Relaxed structures: GaN

In GaN, one Ga atom in 16 was replaced by Li, Te or Au. All runs used one cell of 32 atoms, in which the atoms and the lattice relaxed.

GaN (F-43m), relaxed in BLYP+D3(BJ) (our DFT code):
{"group": "F-43m", "cell": {"a": 4.53}, "sites": [["Ga", "4a", 0, 0, 0], ["N", "4d", 0.25, 0.25, 0.75]]}

Li substituting for Ga in GaN (F-43m), 1 in 16, spin-polarized, relaxed in r2SCAN (our DFT code):
{"group": "I-43m", "cell": {"a": 9.007}, "sites": [["Ga", "6b", 0, 0, 0.5], ["Ga", "24g", 0.0005, 0.2493, 0.7507], ["Li", "2a", 0, 0, 0], ["N", "8c", 0.1321, 0.1321, 0.1321], ["N", "24g", 0.1246, 0.1246, 0.6248]]}

Li substituting for Ga in GaN (F-43m), 1 in 16, spin-polarized, relaxed in PBEsol (VASP) (doubtful):
{"group": "I-43m", "cell": {"a": 8.997}, "sites": [["Ga", "6b", 0, 0, 0.5], ["Ga", "24g", 0.0002, 0.2487, 0.2487], ["Li", "2a", 0, 0, 0], ["N", "8c", 0.1311, 0.1311, 0.1311], ["N", "24g", 0.1245, 0.1245, 0.6248]]}

Li substituting for Ga in GaN (F-43m), 1 in 16, spin-polarized, relaxed in BLYP+D3(BJ) (our DFT code) (doubtful):
{"group": "I-43m", "cell": {"a": 9.056}, "sites": [["Ga", "6b", 0, 0, 0.5], ["Ga", "24g", 0.0002, 0.2482, 0.2482], ["Li", "2a", 0, 0, 0], ["N", "8c", 0.1292, 0.1292, 0.1292], ["N", "24g", 0.1247, 0.1247, 0.6248]]}

Li substituting for Ga in GaN (F-43m), 1 in 16, spin-polarized, relaxed in BEEF-vdW (VASP):
{"group": "I-43m", "cell": {"a": 9.135}, "sites": [["Ga", "6b", 0, 0, 0.5], ["Ga", "24g", 0.0001, 0.249, 0.751], ["Li", "2a", 0, 0, 0], ["N", "8c", 0.1311, 0.1311, 0.1311], ["N", "24g", 0.1246, 0.1246, 0.6249]]}

Li substituting for Ga in GaN (F-43m), 1 in 16, spin-polarized, relaxed in r2SCAN+rVV10 (our DFT code):
{"group": "I-43m", "cell": {"a": 8.987}, "sites": [["Ga", "6b", 0, 0, 0.5], ["Ga", "24g", 0.0006, 0.2492, 0.7508], ["Li", "2a", 0, 0, 0], ["N", "8c", 0.1318, 0.1318, 0.1318], ["N", "24g", 0.1247, 0.1247, 0.6248]]}

Te substituting for Ga in GaN (F-43m), 1 in 16, spin-polarized, relaxed in r2SCAN (our DFT code):
{"group": "I-43m", "cell": {"a": 9.11}, "sites": [["Ga", "6b", 0, 0, 0.5], ["Ga", "24g", 0.0011, 0.2544, 0.7456], ["N", "8c", 0.1425, 0.1425, 0.1425], ["N", "24g", 0.1228, 0.1228, 0.6252], ["Te", "2a", 0, 0, 0]]}

Te substituting for Ga in GaN (F-43m), 1 in 16, spin-polarized, relaxed in PBEsol (VASP):
{"group": "I-43m", "cell": {"a": 9.105}, "sites": [["Ga", "6b", 0, 0, 0.5], ["Ga", "24g", 0.0013, 0.2543, 0.7457], ["N", "8c", 0.1419, 0.1419, 0.1419], ["N", "24g", 0.123, 0.123, 0.6252], ["Te", "2a", 0, 0, 0]]}

Te substituting for Ga in GaN (F-43m), 1 in 16, spin-polarized, relaxed in BLYP+D3(BJ) (our DFT code):
{"group": "I-43m", "cell": {"a": 9.178}, "sites": [["Ga", "6b", 0, 0, 0.5], ["Ga", "24g", 0.001, 0.2544, 0.7456], ["N", "8c", 0.1419, 0.1419, 0.1419], ["N", "24g", 0.1229, 0.1229, 0.6253], ["Te", "2a", 0, 0, 0]]}

Te substituting for Ga in GaN (F-43m), 1 in 16, spin-polarized, relaxed in BEEF-vdW (VASP):
{"group": "I-43m", "cell": {"a": 9.247}, "sites": [["Ga", "6b", 0, 0, 0.5], ["Ga", "24g", 0.001, 0.2543, 0.7457], ["N", "8c", 0.1414, 0.1414, 0.1414], ["N", "24g", 0.123, 0.123, 0.6252], ["Te", "2a", 0, 0, 0]]}

Te substituting for Ga in GaN (F-43m), 1 in 16, spin-polarized, relaxed in r2SCAN+rVV10 (our DFT code):
{"group": "I-43m", "cell": {"a": 9.089}, "sites": [["Ga", "6b", 0, 0, 0.5], ["Ga", "24g", 0.0012, 0.2544, 0.7456], ["N", "8c", 0.1426, 0.1426, 0.1426], ["N", "24g", 0.1228, 0.1228, 0.6252], ["Te", "2a", 0, 0, 0]]}

Au substituting for Ga in GaN (F-43m), 1 in 16, spin-polarized, relaxed in r2SCAN (our DFT code):
{"group": "I-43m", "cell": {"a": 9.058}, "sites": [["Au", "2a", 0, 0, 0], ["Ga", "6b", 0, 0, 0.5], ["Ga", "24g", 0.0012, 0.252, 0.748], ["N", "8c", 0.1389, 0.1389, 0.1389], ["N", "24g", 0.1237, 0.1237, 0.625]]}

Au substituting for Ga in GaN (F-43m), 1 in 16, spin-polarized, relaxed in PBEsol (VASP):
{"group": "I-43m", "cell": {"a": 9.05}, "sites": [["Au", "2a", 0, 0, 0], ["Ga", "6b", 0, 0, 0.5], ["Ga", "24g", 0.0012, 0.2518, 0.7482], ["N", "8c", 0.138, 0.138, 0.138], ["N", "24g", 0.1237, 0.1237, 0.625]]}

Au substituting for Ga in GaN (F-43m), 1 in 16, spin-polarized, relaxed in BLYP+D3(BJ) (our DFT code):
{"group": "I-43m", "cell": {"a": 9.123}, "sites": [["Au", "2a", 0, 0, 0], ["Ga", "6b", 0, 0, 0.5], ["Ga", "24g", 0.0011, 0.252, 0.748], ["N", "8c", 0.139, 0.139, 0.139], ["N", "24g", 0.1236, 0.1236, 0.6251]]}

Au substituting for Ga in GaN (F-43m), 1 in 16, spin-polarized, relaxed in BEEF-vdW (VASP):
{"group": "I-43m", "cell": {"a": 9.194}, "sites": [["Au", "2a", 0, 0, 0], ["Ga", "6b", 0, 0, 0.5], ["Ga", "24g", 0.0011, 0.2519, 0.7481], ["N", "8c", 0.1393, 0.1393, 0.1393], ["N", "24g", 0.1236, 0.1236, 0.6251]]}

Au substituting for Ga in GaN (F-43m), 1 in 16, spin-polarized, relaxed in r2SCAN+rVV10 (our DFT code):
{"group": "I-43m", "cell": {"a": 9.037}, "sites": [["Au", "2a", 0, 0, 0], ["Ga", "6b", 0, 0, 0.5], ["Ga", "24g", 0.0013, 0.252, 0.748], ["N", "8c", 0.1388, 0.1388, 0.1388], ["N", "24g", 0.1237, 0.1237, 0.625]]}
